Computed properties of Sr2BN2Cl (R-3m)

Sr2BN2Cl was derived from Sr2BN2Br (R-3m) by replacing Br by Cl.

Structure relaxed by PBEsol in the program VASP. Also run on that structure: the hybrid HSE06@PBE (GPAW) and GLLB-SC (GPAW). Relaxed separately: the machine-learned potential PET-OMAD-S.

Computing times, on virtual CPUs of a shared server
Method | k-points | One run
PBEsol (VASP) | 7×7×7 | not given
GLLB-SC (GPAW) | 7×7×7 | 10 min on 2 CPUs
HSE06@PBE (GPAW) | 4×4×4 | 15 min on 2 CPUs
PET-OMAD-S | n/a | under 1 s on 1 CPU
One run is the wall time to compute the 6-atom cell from scratch, at fixed geometry with those k-points, plus any analysis of its bands, orbitals and charges, which differs between methods.

Trigonal, R-3m (No. 166, hexagonal axes), with a = 4.056 Å, c = 25.584 Å
B 3b (0, 0, 1/2)
N 6c (0, 0, 0.4474)
Cl 3a (0, 0, 0)
Sr 6c (0, 0, 0.2519)

Sr has 3 Cl at 3.13 and 3 N at 2.49 Å.

Property | Method and value
Band gap (eV) | PBEsol gives 2.41, HSE06@PBE gives 3.60, GLLB-SC gives 5.23
Formation energy (eV/atom) | PBEsol gives −1.544, PET-OMAD-S gives −1.549
Volume per atom (Å³) | PBEsol gives 20.24, PET-OMAD-S gives 20.17
Mean static permittivity | PBEsol gives 7.9
Bulk modulus (GPa) | PBEsol gives 51, PET-OMAD-S gives 49
Harmonic-mean electron mass (m_e) | PBEsol gives 0.410, GLLB-SC gives 0.470
Mean electronic permittivity | PBEsol gives 3.49
Shear modulus (GPa) | PBEsol gives 17, PET-OMAD-S gives 15
Debye temperature from elasticity (K) | PBEsol gives 277, PET-OMAD-S gives 259
Highest TO phonon at Γ (cm⁻¹) | PBEsol gives 1736, PET-OMAD-S gives 1728

In PBEsol the gap is indirect; the valence edge is mainly N p.

At 0 K, PBEsol finds no imaginary vibration at the zone centre.